Relaxed structures: Nb2CS2

Sheets with different numbers of (0001) layers were taken from layered Nb2CS2, stacked as in the bulk. Each sheet stands free in vacuum, and its atoms and in-plane lattice relaxed.

Nb2CS2 (P-3m1), relaxed in PBE+D3(BJ) (GPAW):
{"group": "P-3m1", "cell": {"a": 3.241, "c": 8.43}, "sites": [["C", "1a", 0, 0, 0], ["Nb", "2d", "1/3", "2/3", 0.1408], ["S", "2d", "1/3", "2/3", 0.6649]]}
